Relaxed structures: HfTiSi2

Biaxial strain was applied to HfTiSi2 in the (001) plane. Positive strain is tensile. Indices refer to the conventional cell of the ordered crystal (Pmn21). The atoms and the rest of the lattice relaxed, so that the only stress is the imposed one.

HfTiSi2 (Pmn21), -0.75% biaxial strain in the (001) plane, relaxed in PBE (VASP):
{"group": "Pmn2_1", "cell": {"a": 3.688, "b": 6.664, "c": 5.164}, "sites": [["Hf", "2a", 0, 0.5763, 0.1258], ["Si", "2a", 0, 0.1916, 0.8584], ["Si", "2a", 0, 0.7199, 0.6414], ["Ti", "2a", 0, 0.0763, 0.3745]]}

HfTiSi2 (Pmn21), -1.5% biaxial strain in the (001) plane, relaxed in PBE (VASP):
{"group": "Pmn2_1", "cell": {"a": 3.66, "b": 6.614, "c": 5.185}, "sites": [["Hf", "2a", 0, 0.5777, 0.1248], ["Si", "2a", 0, 0.1909, 0.859], ["Si", "2a", 0, 0.7196, 0.6407], ["Ti", "2a", 0, 0.0776, 0.3755]]}

HfTiSi2 (Pmn21), -2.25% biaxial strain in the (001) plane, relaxed in PBE (VASP):
{"group": "Pmn2_1", "cell": {"a": 3.632, "b": 6.564, "c": 5.207}, "sites": [["Hf", "2a", 0, 0.579, 0.1237], ["Si", "2a", 0, 0.1904, 0.8596], ["Si", "2a", 0, 0.7194, 0.6401], ["Ti", "2a", 0, 0.0789, 0.3766]]}

HfTiSi2 (Pmn21), -2.25% biaxial strain in the (001) plane, other dimensions held, relaxed in PBE (VASP):
{"group": "Pmn2_1", "cell": {"a": 3.632, "b": 6.564, "c": 5.144}, "sites": [["Hf", "2a", 0, 0.5777, 0.1247], ["Si", "2a", 0, 0.1906, 0.859], ["Si", "2a", 0, 0.72, 0.6406], ["Ti", "2a", 0, 0.0779, 0.3756]]}
